Li4CuF5 (I4/mmm)

Li4CuF5 was derived from Li4AgF5 (I4/mmm; itself made from LiF by substitution) by replacing Ag by Cu.

The geometry is from PBEsol (our DFT code, 420 eV cutoff) under symmetry constraints. Values from the machine-learned potential SevenNet-l3i5 follow a separate relaxation.

Computing times, on virtual CPUs of a shared Intel Xeon (Granite Rapids) server
Method | k-points | One run
PBEsol (our DFT code) | 9×9×9 | 60 s on 1 CPU
r2SCAN (VASP) | 9×9×9 | not given
SevenNet-l3i5 | n/a | under 1 s on 1 CPU
One run is the wall time to compute the 10-atom cell from scratch, at fixed geometry with those k-points, plus any analysis of its bands, orbitals and charges, which differs between methods.

A machine-learned potential finds that this structure, once disturbed, distorts and gains at least 44 meV per atom. The density of states is a broadened average over interpolated bands, and can be 20% or more from the value at the Fermi level itself.

The crystal is tetragonal (I4/mmm). Its primitive cell in fractional coordinates:
a, b, c = 2.914, 2.914, 11.014 Å; α, β, γ = 97.6°, 82.4°, 90°
Li 0.7046 0.2954 0.5907
Li 0.1137 0.8863 0.7727
Li 0.8863 0.1137 0.2273
Li 0.2954 0.7046 0.4093
F 0.6138 0.3862 0.7724
F 0 0 0
F 0.3862 0.6138 0.2276
F 0.7955 0.2045 0.409
F 0.2045 0.7955 0.591
Cu 0.5 0.5 0

At 0 K, PBEsol finds it unstable, with imaginary vibration at the zone centre (down to 92i cm⁻¹).

Formation energy (eV/atom): PBEsol gives −2.463, SevenNet-l3i5 gives −2.519
Volume per atom (Å³): PBEsol gives 9.19, SevenNet-l3i5 gives 9.60
Bulk modulus (GPa): PBEsol gives 64, SevenNet-l3i5 gives 63
Density of states at E_F (states/eV per atom): PBEsol gives 0.07
Shear modulus (GPa): PBEsol gives 21, SevenNet-l3i5 gives 19
Highest phonon at Γ (cm⁻¹): PBEsol gives 566, SevenNet-l3i5 gives 476

It has no band gap in PBEsol.